Tetragonal RaZnPF from first principles

The starting structure is a calculated one, made by putting other elements into a structure from the Materials Project or the Crystallography Open Database, with its cell estimated from like compounds, by learned potentials and a fit to DFT's volumes.

Structure relaxed by HSE06 in our DFT code. Relaxed separately: the hybrid HISS+SOC (our DFT code), the machine-learned potential PET-MAD-S 1.6 and PBEsol (our DFT code).

Computing times, on virtual CPUs of a shared AMD EPYC server
Method | k-points | One run
HSE06 (our DFT code) | 7×7×3 | 57 s on 4 CPUs
HSE06 (VASP) | 4×4×2 | not given
PBEsol (our DFT code) | 7×7×3 | 24 s on 1 CPU
r2SCAN (our DFT code) | 7×7×3 | 43 s on 1 CPU
LAK (VASP) | 7×7×3 | not given
mTASK (VASP) | 7×7×3 | not given
HISS+SOC (our DFT code) | 4×4×2 | 2.8 min on 8 CPUs
PET-MAD-S 1.6 | n/a | under 1 s on 1 CPU
One run is the wall time to compute the 8-atom cell from scratch, at fixed geometry with those k-points, plus any analysis of its bands, orbitals and charges, which differs between methods. Semilocal runs correct the energies, forces and stresses of HSE06 (VASP) and HISS+SOC (our DFT code) for a coarse k-mesh, and a single run's time leaves them out.

The formation energy's elemental references include orthorhombic P. HISS is a doubly range-separated hybrid on PBE, with exact exchange only at middle range.

The crystal is tetragonal (P4/nmm). Its primitive cell in fractional coordinates:
a, b, c = 4.216, 4.216, 9.786 Å; α, β, γ = 90°, 90°, 90°
F 0 0 0.5
F 0.5 0.5 0.5
P 0.5 0 0.8586
P 0 0.5 0.1414
Zn 0 0 0
Zn 0.5 0.5 0
Ra 0.5 0 0.328
Ra 0 0.5 0.672

Ra has 4 F at 2.70 Å.

Property | Method and value
Formation energy (eV/atom) | HSE06 gives −1.934, PET-MAD-S 1.6 gives −2.003, PBEsol gives −1.827
Bulk modulus (GPa) | HISS+SOC gives 58, PET-MAD-S 1.6 gives 51, PBEsol gives 59
Shear modulus (GPa) | HISS+SOC gives 33, PET-MAD-S 1.6 gives 20, PBEsol gives 32

At 0 K, PBEsol finds no imaginary vibration at the zone centre.